YCuZn2 (Fm-3m)

YCuZn2 was derived from YZn (Pm-3m) by replacing 50% of the Y by Cu in an ordered pattern.

The geometry is from PBE (GPAW, 550 eV cutoff) under symmetry constraints. Values from the machine-learned potential MACE-MPA-0 follow a separate relaxation.

Computing times, on virtual CPUs of a shared server
Method | k-points | One run
PBE (GPAW) | 10×10×10 | 2.2 min on 2 CPUs
rSCAN (VASP) | 10×10×10 | not given
MACE-MPA-0 | n/a | under 1 s on 1 CPU
One run is the wall time to compute the 4-atom cell from scratch, at fixed geometry with those k-points, plus any analysis of its bands, orbitals and charges, which differs between methods.

A machine-learned potential finds that this structure, once disturbed, distorts and gains at least 13 meV per atom. The plasma energy is the unscreened one, from the bands' slopes on the Fermi surface, which was sampled on a fine grid of its own, and not on the k-mesh. It is not the plasmon's energy, which is shifted by transitions between bands. Among metals that have been measured, Drude fits to optical data mostly come within 10% of such values for simple and noble metals. They are up to about 40% lower for transition metals and their compounds, and lower still for strongly correlated ones. The product ρλ of resistivity and mean free path follows from the Fermi surface alone, which was sampled on a fine grid of its own, and not on the k-mesh. It assumes one mean free path λ for all electrons, and gives neither ρ nor λ by itself. The smaller it is, the less resistivity a thin film's or wire's surfaces add. As a guide to real films it is rough: among metals that have been measured, fits to resistivity against thickness match it for some, and are larger for most, at times tenfold.

The crystal is cubic (Fm-3m). Its primitive cell in fractional coordinates:
a, b, c = 4.619, 4.619, 4.619 Å; α, β, γ = 60°, 90°, 60°
Zn 0.25 0.5 0.75
Zn 0.75 0.5 0.25
Cu 0 0 0
Y 0.5 0 0.5

Formation energy (eV/atom): PBE gives −0.229, MACE-MPA-0 gives −0.229
Volume per atom (Å³): PBE gives 17.43, MACE-MPA-0 gives 17.66
Drude plasma energy (mean over directions), in eV: PBE gives 4.54
Resistivity times mean free path, ρλ (mean over directions), in 10⁻¹⁶ Ω m²: PBE gives 14.7

It has no band gap in PBE, and the states at the Fermi level are mainly Y d and Zn p.

At 0 K, PBE finds no imaginary vibration at the zone centre, though MACE-MPA-0 finds it unstable, with imaginary vibration in a supercell of 32 atoms (down to 52i cm⁻¹).